Relaxed structures from a DFT study of P on Sb's site in GaSb (F-43m); neutral

They can include metastable forms, forms that only their symmetry keeps from distorting, and reference structures, such as a clean host or a free molecule. Many lattices were held, and may come from another functional.

A supercell with the defect (32 Ga, 1 P and 31 Sb atoms), relaxed in r2SCAN:
64
Lattice="0 12.2716 0 -12.2716 0 0 0 0 12.2716" pbc="T T T"
Ga -6.141 0.001 -0.001
Ga -3.064 3.068 0
Ga -6.154 6.118 0.001
Ga 0 6.132 0
Ga -9.205 9.208 0
Ga -3.051 9.221 0.001
Ga -12.154 0.12 0.119
Ga -9.324 2.949 0.119
P -10.737 1.534 1.534
Sb -4.601 1.534 1.534
Sb -7.708 4.566 1.532
Sb -1.496 4.566 1.532
Sb -10.737 7.67 1.534
Sb -4.601 7.67 1.534
Sb -7.707 10.777 1.532
Sb -1.496 10.777 1.532
Ga -12.155 2.949 2.948
Ga -9.322 0.118 2.95
Ga -3.063 -0.001 3.069
Ga -6.142 3.069 3.067
Ga -9.204 6.13 3.069
Ga -3.05 6.117 3.068
Ga -6.155 9.222 3.066
Ga -0.002 9.208 3.067
Sb -7.706 1.536 4.565
Sb -1.496 1.536 4.565
Sb -10.739 4.564 4.563
Sb -4.601 4.6 4.599
Sb -7.671 7.67 4.6
Sb -1.531 7.67 4.6
Sb -4.602 10.74 4.6
Sb -10.739 10.775 4.563
Ga -6.154 0.001 6.118
Ga -0.001 0 6.131
Ga -9.205 3.069 6.131
Ga -3.051 3.067 6.119
Ga -6.135 6.136 6.137
Ga 0 6.118 6.118
Ga -9.206 9.222 6.118
Ga -3.069 9.202 6.137
Sb -10.737 1.534 7.669
Sb -4.601 1.534 7.67
Sb -7.671 4.6 7.669
Sb -1.531 4.6 7.669
Sb -10.737 7.67 7.67
Sb -4.601 7.67 7.67
Sb -7.671 10.74 7.669
Sb -1.531 10.74 7.669
Ga -9.204 -0.001 9.21
Ga -3.05 0 9.222
Ga -6.154 3.067 9.221
Ga -0.001 3.067 9.208
Ga -9.205 6.116 9.223
Ga -3.069 6.136 9.204
Ga -6.135 9.202 9.203
Ga 0.001 9.221 9.222
Sb -4.602 4.6 10.739
Sb -7.671 7.67 10.739
Sb -1.532 7.67 10.739
Sb -4.601 10.74 10.739
Sb -7.707 1.536 10.775
Sb -1.496 1.536 10.774
Sb -10.739 4.564 10.775
Sb -10.739 10.776 10.776

A supercell with the defect (108 Ga, 1 P and 107 Sb atoms), relaxed in r2SCAN:
216
Lattice="0 18.4074 0 -18.4074 0 0 0 0 18.4074" pbc="T T T"
Ga -6.134 0.004 0.004
Ga -9.206 3.064 0.004
Ga -12.302 6.106 0.001
Ga -6.133 6.133 0
Ga -15.342 9.202 0.003
Ga -9.211 9.196 0.002
Ga -3.065 9.202 0
Ga -18.404 12.273 0.002
Ga -12.272 12.276 0.002
Ga -6.127 12.28 0.002
Ga -9.206 15.342 0.002
Ga -3.039 15.37 0
Ga -18.286 0.125 0.123
Ga -15.463 2.945 0.122
P -16.875 1.535 1.534
Sb -10.746 1.533 1.535
Sb -4.594 1.533 1.535
Sb -13.851 4.558 1.536
Sb -7.67 4.599 1.534
Sb -1.491 4.559 1.532
Sb -16.873 7.663 1.534
Sb -10.756 7.651 1.532
Sb -4.585 7.651 1.534
Sb -13.806 10.737 1.534
Sb -7.67 10.737 1.534
Sb -1.533 10.737 1.534
Sb -16.874 13.81 1.534
Sb -10.757 13.825 1.539
Sb -4.585 13.823 1.533
Sb -13.853 16.919 1.532
Sb -7.67 16.875 1.535
Sb -1.491 16.916 1.533
Ga -15.464 0.125 2.945
Ga -18.286 2.944 2.943
Ga -9.206 0.004 3.065
Ga -12.279 3.072 3.069
Ga -6.133 3.064 3.065
Ga -15.337 6.13 3.07
Ga -9.206 6.133 3.065
Ga -3.039 6.106 3.066
Ga -18.403 9.202 3.064
Ga -12.273 9.201 3.066
Ga -6.127 9.196 3.064
Ga -15.342 12.273 3.065
Ga -9.212 12.28 3.065
Ga -3.065 12.274 3.066
Ga -6.133 15.342 3.067
Ga -0.003 15.345 3.068
Ga -12.304 15.373 3.067
Ga -3.06 18.405 3.07
Sb -13.85 1.536 4.558
Sb -7.67 1.533 4.601
Sb -1.492 1.535 4.56
Sb -16.874 4.556 4.556
Sb -10.739 4.601 4.601
Sb -4.599 4.598 4.599
Sb -13.806 7.667 4.602
Sb -7.67 7.668 4.599
Sb -1.529 7.663 4.597
Sb -16.873 10.737 4.601
Sb -10.739 10.737 4.6
Sb -4.6 10.736 4.6
Sb -13.81 13.81 4.598
Sb -7.67 13.807 4.601
Sb -1.533 13.806 4.601
Sb -16.876 16.916 4.558
Sb -10.744 16.878 4.599
Sb -4.6 16.873 4.601
Ga -12.304 0.002 6.105
Ga -6.132 0.001 6.133
Ga -15.338 3.072 6.129
Ga -9.206 3.066 6.133
Ga -3.039 3.07 6.106
Ga -12.27 6.136 6.135
Ga -6.134 6.134 6.134
Ga 0.002 6.104 6.105
Ga -15.341 9.2 6.134
Ga -9.202 9.204 6.134
Ga -3.064 9.2 6.132
Ga -18.404 12.275 6.134
Ga -12.274 12.275 6.133
Ga -6.135 12.271 6.134
Ga -9.206 15.343 6.133
Ga -3.067 15.339 6.135
Ga -15.341 15.37 6.105
Ga -0.003 18.405 6.128
Sb -16.873 1.533 7.663
Sb -10.759 1.532 7.65
Sb -4.583 1.535 7.651
Sb -13.806 4.601 7.668
Sb -7.67 4.598 7.668
Sb -1.529 4.596 7.666
Sb -16.877 7.65 7.653
Sb -10.737 7.669 7.67
Sb -4.6 7.668 7.669
Sb -13.808 10.737 7.668
Sb -7.669 10.737 7.669
Sb -1.531 10.737 7.668
Sb -16.871 13.824 7.653
Sb -10.739 13.806 7.67
Sb -4.602 13.805 7.67
Sb -13.81 16.877 7.666
Sb -7.671 16.876 7.669
Sb -1.533 16.873 7.668
Ga -15.343 0.003 9.202
Ga -9.213 0.005 9.194
Ga -3.065 0.001 9.201
Ga -18.403 3.063 9.201
Ga -12.274 3.067 9.201
Ga -6.127 3.064 9.194
Ga -15.34 6.134 9.201
Ga -9.202 6.134 9.204
Ga -3.064 6.133 9.2
Ga -18.404 9.196 9.196
Ga -12.272 9.205 9.203
Ga -6.134 9.203 9.203
Ga -15.341 12.28 9.195
Ga -9.203 12.272 9.202
Ga -3.066 12.271 9.203
Ga -12.274 15.343 9.201
Ga -6.135 15.342 9.204
Ga 0.002 15.342 9.201
Sb -13.807 1.533 10.738
Sb -7.67 1.533 10.738
Sb -1.532 1.533 10.738
Sb -16.873 4.599 10.738
Sb -10.739 4.599 10.738
Sb -4.6 4.599 10.737
Sb -13.807 7.668 10.738
Sb -7.669 7.668 10.738
Sb -1.532 7.667 10.738
Sb -16.873 10.738 10.738
Sb -10.737 10.737 10.738
Sb -4.601 10.737 10.738
Sb -13.808 13.807 10.738
Sb -7.669 13.806 10.738
Sb -1.532 13.807 10.738
Sb -16.874 16.875 10.739
Sb -10.739 16.876 10.738
Sb -4.6 16.876 10.739
Ga -18.404 0.004 12.274
Ga -12.273 0.002 12.275
Ga -6.127 0.004 12.28
Ga -15.343 3.064 12.273
Ga -9.212 3.065 12.279
Ga -3.065 3.067 12.273
Ga -18.405 6.133 12.272
Ga -12.274 6.133 12.274
Ga -6.135 6.134 12.27
Ga -15.341 9.197 12.278
Ga -9.203 9.203 12.272
Ga -3.066 9.204 12.271
Ga -18.404 12.28 12.279
Ga -12.272 12.271 12.27
Ga -6.134 12.273 12.272
Ga -15.341 15.341 12.275
Ga -9.202 15.342 12.27
Ga -3.065 15.343 12.274
Sb -16.874 1.534 13.814
Sb -10.758 1.537 13.826
Sb -4.583 1.533 13.825
Sb -13.811 4.597 13.811
Sb -7.67 4.599 13.807
Sb -1.533 4.601 13.807
Sb -16.872 7.652 13.821
Sb -10.739 7.669 13.807
Sb -4.602 7.669 13.806
Sb -13.808 10.738 13.808
Sb -7.669 10.737 13.806
Sb -1.532 10.737 13.807
Sb -16.879 13.825 13.825
Sb -10.737 13.805 13.806
Sb -4.601 13.807 13.807
Sb -13.807 16.873 13.808
Sb -7.67 16.876 13.808
Sb -1.531 16.878 13.811
Ga -9.207 0.002 15.341
Ga -6.133 3.067 15.342
Ga -0.003 3.072 15.345
Ga -9.207 6.133 15.342
Ga -3.067 6.136 15.338
Ga -18.405 9.201 15.34
Ga -12.275 9.201 15.342
Ga -6.135 9.205 15.341
Ga -15.341 12.276 15.34
Ga -9.202 12.271 15.341
Ga -3.065 12.275 15.342
Ga -12.27 15.34 15.339
Ga -6.133 15.343 15.342
Ga -15.337 18.405 15.346
Ga -3.039 0.002 15.369
Ga -12.302 3.069 15.37
Ga -15.342 6.107 15.368
Ga 0 15.372 15.372
Sb -13.849 1.532 16.917
Sb -7.67 1.534 16.876
Sb -1.492 1.536 16.916
Sb -16.877 4.559 16.917
Sb -10.743 4.597 16.879
Sb -4.6 4.601 16.874
Sb -13.811 7.664 16.878
Sb -7.67 7.668 16.876
Sb -1.533 7.668 16.874
Sb -16.873 10.737 16.875
Sb -10.74 10.738 16.876
Sb -4.6 10.738 16.876
Sb -13.806 13.807 16.874
Sb -7.67 13.807 16.876
Sb -1.53 13.81 16.879
Sb -16.873 16.918 16.92
Sb -10.739 16.874 16.875
Sb -4.598 16.878 16.879
Ga -3.061 3.072 18.404
Ga -0.003 6.131 18.404
Ga -15.337 15.345 18.404
Ga -12.278 18.405 18.405

A supercell with the defect (32 Ga, 1 P and 31 Sb atoms), relaxed in HSE06 with r2SCAN's correction to the forces for the k-mesh:
64
Lattice="0 12.2056 0 -12.2056 0 0 0 0 12.2056" pbc="T T T"
Ga -6.108 0 -0.001
Ga -3.048 3.052 0
Ga -6.121 6.085 0.001
Ga -0.001 6.098 0
Ga -9.154 9.158 0
Ga -3.034 9.172 0.002
Ga -12.093 0.113 0.113
Ga -9.268 2.938 0.113
P -10.68 1.526 1.526
Sb -4.578 1.526 1.525
Sb -7.665 4.542 1.525
Sb -1.49 4.542 1.525
Sb -10.68 7.629 1.525
Sb -4.577 7.629 1.525
Sb -7.664 10.716 1.525
Sb -1.49 10.718 1.526
Ga -9.267 0.113 2.939
Ga -12.093 2.938 2.939
Ga -3.035 6.086 3.05
Ga -6.12 9.171 3.05
Ga -3.049 0 3.052
Ga -6.108 3.052 3.052
Ga -9.155 6.098 3.052
Ga -0.001 9.159 3.051
Sb -7.664 1.526 4.542
Sb -1.49 1.526 4.541
Sb -10.68 4.542 4.541
Sb -10.68 10.716 4.541
Sb -4.576 4.576 4.575
Sb -7.63 7.629 4.575
Sb -1.524 7.629 4.575
Sb -4.578 10.682 4.575
Ga -6.12 0.001 6.086
Ga -0.001 0 6.099
Ga -3.035 3.05 6.086
Ga -9.154 3.052 6.099
Ga -6.102 6.103 6.103
Ga 0.001 6.086 6.086
Ga -9.156 9.171 6.086
Ga -3.052 9.154 6.103
Sb -10.68 1.526 7.628
Sb -4.577 1.526 7.628
Sb -7.63 4.576 7.629
Sb -1.524 4.576 7.628
Sb -10.679 7.629 7.628
Sb -4.577 7.629 7.628
Sb -7.63 10.682 7.628
Sb -1.524 10.682 7.629
Ga -9.154 0 9.159
Ga -3.035 0.001 9.171
Ga -6.12 3.05 9.171
Ga -0.001 3.051 9.159
Ga -9.156 6.085 9.172
Ga -3.052 6.104 9.153
Ga -12.204 9.171 9.171
Ga -6.102 9.154 9.153
Sb -7.664 1.527 10.715
Sb -1.49 1.526 10.715
Sb -10.68 4.541 10.715
Sb -4.577 4.576 10.681
Sb -7.63 7.629 10.681
Sb -1.524 7.63 10.682
Sb -10.68 10.716 10.715
Sb -4.577 10.682 10.682

A supercell with the defect (32 Ga, 1 P and 31 Sb atoms), relaxed in PBEsol with r2SCAN's correction to the forces for the k-mesh:
64
Lattice="0 12.2541 0 -12.2541 0 0 0 0 12.2541" pbc="T T T"
Ga -6.132 0 -0.001
Ga -3.06 3.064 -0.001
Ga -6.146 6.108 0.002
Ga -0.001 6.122 0
Ga -9.19 9.194 0
Ga -3.046 9.208 0.002
Ga -12.136 0.118 0.118
Ga -9.311 2.943 0.119
P -10.722 1.531 1.532
Sb -4.595 1.532 1.531
Sb -7.699 4.558 1.53
Sb -1.494 4.557 1.532
Sb -10.723 7.659 1.532
Sb -4.595 7.659 1.532
Sb -7.698 10.762 1.532
Sb -1.494 10.762 1.53
Ga -9.309 0.119 2.946
Ga -12.136 2.944 2.944
Ga -3.06 0 3.064
Ga -6.132 3.065 3.063
Ga -9.192 6.122 3.064
Ga -3.045 6.109 3.062
Ga -6.147 9.209 3.061
Ga -0.001 9.196 3.063
Sb -7.696 1.533 4.557
Sb -1.494 1.535 4.557
Sb -10.724 4.556 4.556
Sb -4.595 4.594 4.593
Sb -7.66 7.659 4.593
Sb -1.529 7.659 4.593
Sb -4.596 10.724 4.593
Sb -10.721 10.761 4.557
Ga -6.146 0.002 6.109
Ga -0.001 0 6.122
Ga -9.191 3.064 6.123
Ga -3.046 3.062 6.109
Ga -12.252 6.108 6.108
Ga -6.127 6.128 6.127
Ga -9.192 9.209 6.109
Ga -3.064 9.19 6.128
Sb -10.722 1.532 7.658
Sb -4.595 1.532 7.659
Sb -7.66 4.594 7.659
Sb -1.529 4.594 7.658
Sb -10.722 7.659 7.659
Sb -4.595 7.659 7.658
Sb -7.66 10.725 7.658
Sb -1.529 10.725 7.659
Ga -9.191 0 9.195
Ga -3.045 0.002 9.209
Ga -6.145 3.062 9.208
Ga -0.001 3.063 9.194
Ga -9.194 6.108 9.21
Ga -3.065 6.128 9.19
Ga -12.252 9.209 9.209
Ga -6.127 9.19 9.19
Sb -4.595 4.594 10.724
Sb -7.66 7.659 10.724
Sb -1.529 7.659 10.724
Sb -4.595 10.724 10.724
Sb -7.697 1.534 10.76
Sb -1.493 1.532 10.76
Sb -10.722 4.556 10.761
Sb -10.723 10.761 10.761
